Relaxed structures: Rb2PtS2

In Rb2PtS2, every S atom was replaced by Se or Te. Each began in the structure of Rb2PtS2, and the atoms and the lattice relaxed within its symmetry.

Rb2PtS2 (Immm), relaxed in PBEsol (VASP):
{"group": "Immm", "cell": {"a": 3.639, "b": 7.189, "c": 9.797}, "sites": [["Pt", "2a", 0, 0, 0], ["Rb", "4j", 0, 0.5, 0.1919], ["S", "4h", 0, 0.2908, 0.5]]}

Rb2PtSe2 (Immm), relaxed in PBEsol (VASP):
{"group": "Immm", "cell": {"a": 3.788, "b": 7.486, "c": 10.107}, "sites": [["Pt", "2a", 0, 0, 0], ["Rb", "4j", 0, 0.5, 0.1977], ["Se", "4h", 0, 0.2861, 0.5]]}

Rb2PtTe2 (Immm), relaxed in PBEsol (VASP):
{"group": "Immm", "cell": {"a": 4.001, "b": 7.996, "c": 10.688}, "sites": [["Pt", "2a", 0, 0, 0], ["Rb", "4j", 0, 0.5, 0.2033], ["Te", "4h", 0, 0.2846, 0.5]]}

Rb2PtSe2 (Immm), held on the lattice of Rb2PtS2, relaxed in PBEsol (VASP):
{"group": "Immm", "cell": {"a": 3.639, "b": 7.189, "c": 9.797}, "sites": [["Pt", "2a", 0, 0, 0], ["Rb", "4j", 0, 0.5, 0.2011], ["Se", "4h", 0, 0.2729, 0.5]]}
